Relaxed structures: HfPdSi

In HfPdSi, one Hf atom in 8 was replaced by Sc or Nb. All runs used one cell of 24 atoms, in which the atoms and the lattice relaxed.

Sc substituting for Hf in HfPdSi (Pnma), 1 in 8, relaxed in r2SCAN (our DFT code):
24
Lattice="-6.5737 3.8747 -0.0086 6.5737 3.8747 0.0086 -0.0099 3.8747 -7.5709" pbc="T T T"
Pd -2.359 8.718 -7.111
Pd 4.226 8.718 -7.098
Si 1.694 4.843 -6.621
Si 1.703 8.718 -6.641
Hf -0.181 6.783 -6.209
Hf -0.181 10.653 -6.209
Hf -3.47 6.776 -5.161
Hf 3.104 6.785 -5.152
Si -1.578 4.843 -4.731
Si -1.587 8.718 -4.739
Pd 0.925 8.718 -4.262
Pd 0.957 4.843 -4.236
Pd -0.964 2.912 -3.308
Pd -0.964 6.775 -3.308
Si 1.563 2.894 -2.853
Si 1.563 6.793 -2.853
Hf -3.12 4.843 -2.436
Sc 3.468 4.843 -2.408
Hf 0.178 0.969 -1.35
Hf 0.176 4.843 -1.354
Si -1.698 2.913 -0.922
Si -1.698 6.774 -0.922
Pd -4.226 2.918 -0.489
Pd 2.348 2.894 -0.48

Sc substituting for Hf in HfPdSi (Pnma), 1 in 8, relaxed in PBEsol (our DFT code):
24
Lattice="-6.5321 3.8498 -0.0062 6.5321 3.8498 0.0062 -0.0073 3.8498 -7.5339" pbc="T T T"
Pd -2.338 8.662 -7.081
Pd 4.203 8.662 -7.071
Si 1.693 4.812 -6.587
Si 1.701 8.662 -6.605
Hf -0.183 6.739 -6.183
Hf -0.183 10.585 -6.183
Hf -3.447 6.732 -5.123
Hf 3.085 6.742 -5.117
Si -1.561 4.812 -4.711
Si -1.571 8.662 -4.715
Pd 0.952 4.812 -4.213
Pd 0.923 8.662 -4.238
Pd -0.955 2.892 -3.297
Pd -0.955 6.732 -3.297
Si 1.554 2.878 -2.832
Si 1.554 6.747 -2.832
Hf -3.098 4.812 -2.432
Sc 3.445 4.812 -2.406
Hf 0.18 0.962 -1.341
Hf 0.177 4.812 -1.345
Si -1.697 2.892 -0.926
Si -1.697 6.733 -0.926
Pd -4.201 2.898 -0.475
Pd 2.331 2.876 -0.468

Sc substituting for Hf in HfPdSi (Pnma), 1 in 8, relaxed in GAM (VASP):
24
Lattice="-6.4912 3.8062 -0.0038 6.4912 3.8062 0.0038 -0.0042 3.8062 -7.6293" pbc="T T T"
Pd -2.313 8.564 -7.176
Pd 4.184 8.564 -7.167
Si 1.694 8.564 -6.651
Si 1.696 4.758 -6.647
Hf -0.196 6.66 -6.279
Hf -0.196 10.467 -6.279
Hf -3.439 6.657 -5.17
Hf 3.052 6.665 -5.166
Si -1.549 4.758 -4.792
Si -1.556 8.564 -4.804
Pd 0.94 4.758 -4.268
Pd 0.927 8.564 -4.279
Pd -0.948 2.852 -3.348
Pd -0.948 6.663 -3.348
Si 1.548 2.85 -2.841
Si 1.548 6.666 -2.841
Hf -3.059 4.758 -2.474
Sc 3.438 4.758 -2.458
Hf 0.196 0.952 -1.342
Hf 0.189 4.758 -1.346
Si -1.692 2.858 -0.969
Si -1.692 6.658 -0.969
Pd -4.183 2.855 -0.47
Pd 2.308 2.854 -0.467

Sc substituting for Hf in HfPdSi (Pnma), 1 in 8, relaxed in r2SCAN+D3(BJ) (our DFT code):
24
Lattice="-6.539 3.8546 -0.0064 6.539 3.8546 0.0064 -0.0074 3.8546 -7.5383" pbc="T T T"
Pd -2.342 8.673 -7.081
Pd 4.208 8.673 -7.071
Si 1.689 4.818 -6.592
Si 1.698 8.673 -6.61
Hf -0.18 6.748 -6.183
Hf -0.18 10.598 -6.183
Hf -3.451 6.741 -5.132
Hf 3.088 6.75 -5.126
Si -1.568 4.818 -4.711
Si -1.578 8.673 -4.718
Pd 0.952 4.818 -4.218
Pd 0.922 8.673 -4.243
Pd -0.957 2.896 -3.294
Pd -0.957 6.741 -3.294
Si 1.558 2.88 -2.839
Si 1.558 6.756 -2.839
Hf -3.102 4.818 -2.429
Sc 3.45 4.818 -2.403
Hf 0.179 0.964 -1.344
Hf 0.177 4.818 -1.347
Si -1.691 2.897 -0.921
Si -1.691 6.74 -0.921
Pd -4.206 2.902 -0.483
Pd 2.333 2.88 -0.477

Nb substituting for Hf in HfPdSi (Pnma), 1 in 8, relaxed in r2SCAN (our DFT code):
24
Lattice="-6.5362 3.8681 0.0082 6.5362 3.8681 -0.0082 0.0095 3.8681 -7.5428" pbc="T T T"
Pd 4.207 8.703 -7.085
Pd -2.313 8.703 -7.045
Si 1.694 4.835 -6.638
Si 1.703 8.703 -6.594
Hf -0.182 6.779 -6.199
Hf -0.182 10.627 -6.199
Hf -3.442 6.78 -5.111
Hf 3.094 6.758 -5.119
Si -1.579 4.835 -4.712
Si -1.569 8.703 -4.639
Pd 0.941 4.835 -4.262
Pd 0.962 8.703 -4.219
Pd -0.919 2.915 -3.313
Pd -0.919 6.755 -3.313
Si 1.598 2.932 -2.823
Si 1.598 6.739 -2.823
Hf -3.074 4.835 -2.406
Nb 3.45 4.835 -2.446
Hf 0.165 0.967 -1.377
Hf 0.199 4.835 -1.353
Si -1.719 2.886 -0.96
Si -1.719 6.784 -0.96
Pd -4.209 2.9 -0.454
Pd 2.327 2.903 -0.463

Nb substituting for Hf in HfPdSi (Pnma), 1 in 8, relaxed in PBEsol (our DFT code):
24
Lattice="-6.4931 3.8477 0.009 6.4931 3.8477 -0.009 0.0104 3.8477 -7.5061" pbc="T T T"
Pd 4.183 8.657 -7.056
Pd -2.298 8.657 -7.018
Si 1.689 4.81 -6.602
Si 1.699 8.657 -6.559
Hf -0.18 6.744 -6.171
Hf -0.18 10.571 -6.171
Hf -3.42 6.743 -5.082
Hf 3.073 6.723 -5.091
Si -1.564 4.81 -4.692
Si -1.556 8.657 -4.624
Pd 0.936 4.81 -4.236
Pd 0.954 8.657 -4.196
Pd -0.915 2.897 -3.298
Pd -0.915 6.722 -3.298
Si 1.585 2.916 -2.808
Si 1.585 6.703 -2.808
Hf -3.054 4.81 -2.399
Nb 3.431 4.81 -2.436
Hf 0.167 0.962 -1.367
Hf 0.197 4.81 -1.341
Si -1.711 2.872 -0.957
Si -1.711 6.748 -0.957
Pd 2.311 2.89 -0.458
Pd -4.182 2.882 -0.449

Nb substituting for Hf in HfPdSi (Pnma), 1 in 8, relaxed in GAM (VASP):
24
Lattice="-6.4699 3.7971 0.0095 6.4699 3.7971 -0.0095 0.0109 3.7971 -7.5983" pbc="T T T"
Pd 4.177 8.544 -7.151
Pd -2.288 8.544 -7.124
Si 1.694 4.746 -6.651
Si 1.705 8.544 -6.616
Hf -0.192 6.654 -6.259
Hf -0.192 10.433 -6.259
Hf 3.052 6.636 -5.135
Hf -3.418 6.654 -5.125
Si -1.546 4.746 -4.776
Si -1.542 8.544 -4.717
Pd 0.942 4.746 -4.274
Pd 0.952 8.544 -4.245
Pd -0.921 2.86 -3.341
Pd -0.921 6.632 -3.341
Si 1.574 2.876 -2.821
Si 1.574 6.617 -2.821
Hf -3.036 4.746 -2.451
Nb 3.434 4.746 -2.475
Hf 0.187 0.949 -1.365
Hf 0.204 4.746 -1.341
Si -1.714 2.832 -0.993
Si -1.714 6.66 -0.993
Pd 2.295 2.853 -0.457
Pd -4.175 2.842 -0.448

Nb substituting for Hf in HfPdSi (Pnma), 1 in 8, relaxed in r2SCAN+D3(BJ) (our DFT code):
24
Lattice="-6.5012 3.8484 0.0085 6.5012 3.8484 -0.0085 0.0099 3.8484 -7.5099" pbc="T T T"
Pd 4.185 8.659 -7.055
Pd -2.3 8.659 -7.017
Si 1.686 4.811 -6.608
Si 1.694 8.659 -6.564
Hf -0.181 6.744 -6.173
Hf -0.181 10.574 -6.173
Hf -3.424 6.745 -5.087
Hf 3.078 6.724 -5.095
Si -1.569 4.811 -4.693
Si -1.559 8.659 -4.622
Pd 0.939 4.811 -4.244
Pd 0.957 8.659 -4.201
Pd -0.915 2.9 -3.298
Pd -0.915 6.721 -3.298
Si 1.589 2.916 -2.81
Si 1.589 6.705 -2.81
Hf -3.058 4.811 -2.397
Nb 3.432 4.811 -2.436
Hf 0.166 0.962 -1.369
Hf 0.197 4.811 -1.345
Si -1.709 2.872 -0.956
Si -1.709 6.749 -0.956
Pd -4.187 2.883 -0.452
Pd 2.314 2.889 -0.461
